Relaxed structures: BaF2

Films of BaF2 with (111) faces were cut to different thicknesses. Each has the bulk's composition, and bare surfaces. The in-plane lattice was held at the bulk's, and all atoms relaxed.

The (111) surface of BaF2 (Fm-3m), 7.2 Å film, relaxed in PBE (Quantum ESPRESSO):
6
Lattice="4.435 0 0 -2.2175 3.8408 0 0 0 18.403" pbc="T T F"
F 0 0 6.593
Ba 2.218 1.28 7.412
F 0 2.561 8.352
F 2.218 1.28 10.051
Ba 0 2.561 10.991
F 0 0 11.81

The (111) surface of BaF2 (Fm-3m), 10.8 Å film, relaxed in PBE (Quantum ESPRESSO):
9
Lattice="4.435 0 0 -2.2175 3.8408 0 0 0 22.0049" pbc="T T F"
F 0 0 6.58
Ba 2.218 1.28 7.401
F 0 2.561 8.319
F 2.218 1.28 10.078
Ba 0 2.561 11.002
F 0 0 11.927
F 0 2.561 13.686
Ba 0 0 14.604
F 2.218 1.28 15.425

The (111) surface of BaF2 (Fm-3m), 14.4 Å film, relaxed in PBE (Quantum ESPRESSO):
12
Lattice="4.435 0 0 -2.2175 3.8408 0 0 0 25.6069" pbc="T T F"
F 0 0 6.57
Ba 2.218 1.28 7.391
F 0 2.561 8.311
F 2.218 1.28 10.064
Ba 0 2.561 10.99
F 0 0 11.893
F 0 2.561 13.714
Ba 0 0 14.617
F 2.218 1.28 15.543
F 0 0 17.296
Ba 2.218 1.28 18.216
F 0 2.561 19.037

The (111) surface of BaF2 (Fm-3m), 18.0 Å film, relaxed in PBE (Quantum ESPRESSO):
15
Lattice="4.435 0 0 -2.2175 3.8408 0 0 0 29.2089" pbc="T T F"
F 0 0 6.56
Ba 2.218 1.28 7.381
F 0 2.561 8.301
F 2.218 1.28 10.055
Ba 0 2.561 10.98
F 0 0 11.885
F 0 2.561 13.701
Ba 0 0 14.604
F 2.218 1.28 15.508
F 0 0 17.323
Ba 2.218 1.28 18.228
F 0 2.561 19.154
F 2.218 1.28 20.908
Ba 0 2.561 21.828
F 0 0 22.649
